Crystal record: Ba4Ga (I4/m)

The starting structure is a calculated one from the Alexandria database (agm005545023).

r2SCAN: meta-GGA DFT (our DFT code), gave the structure
HSE06: hybrid DFT (our DFT code), relaxed for itself
PBEsol: plane-wave DFT (our DFT code), relaxed for itself
PET-OMAD-S: machine-learned potential, relaxed for itself

Computing times, on virtual CPUs of a shared AMD EPYC server
Method | k-points | One run
r2SCAN (our DFT code) | 10×10×10 | 1.8 min on 1 CPU
PBEsol (our DFT code) | 10×10×10 | 71 s on 1 CPU
r2SCAN+SOC (our DFT code) | 10×10×10 | 80 s on 4 CPUs
TM (VASP) | 10×10×10 | not given
HSE06 (our DFT code) | 8×8×8 | 56 s on 12 CPUs
PET-OMAD-S | n/a | under 1 s on 1 CPU
One run is the wall time to compute the 5-atom cell from scratch, at fixed geometry with those k-points, plus any analysis of its bands, orbitals and charges, which differs between methods.

HSE06 tends to make a metal's bands too wide and its moments too large, so a GGA is often nearer to measurement. The density of states is a broadened average over interpolated bands, and can be 20% or more from the value at the Fermi level itself.

The crystal is tetragonal (I4/m). Its primitive cell in fractional coordinates:
a, b, c = 4.22, 8.069, 8.069 Å; α, β, γ = 93.92°, 105.16°, 74.84°
Ga 0 0 0
Ba 0.5571 0.1859 0.3001
Ba 0.4429 0.8141 0.6999
Ba 0.743 0.6999 0.1859
Ba 0.257 0.3001 0.8141

Property | r2SCAN | HSE06 | PBEsol | PET-OMAD-S
Formation energy (eV/atom) | −0.208 | −0.180 | −0.186 | −0.168
Volume per atom (Å³) | 51.19 | 51.92 | 46.42 | 46.64
Bulk modulus (GPa) | 11 | 11 | 12 | 11
Density of states at E_F (states/eV per atom) | 0.83 | 0.73 | 0.91 | n/a
Shear modulus (GPa) | 6 | 7 | 8 | 8
Debye temperature from elasticity (K) | 111 | 117 | 124 | 123
Highest phonon at Γ (cm⁻¹) | n/a | 103 | 108 | 113

It has no band gap in r2SCAN. It has none in HSE06 either.

At 0 K, PBEsol finds no imaginary vibration at the zone centre.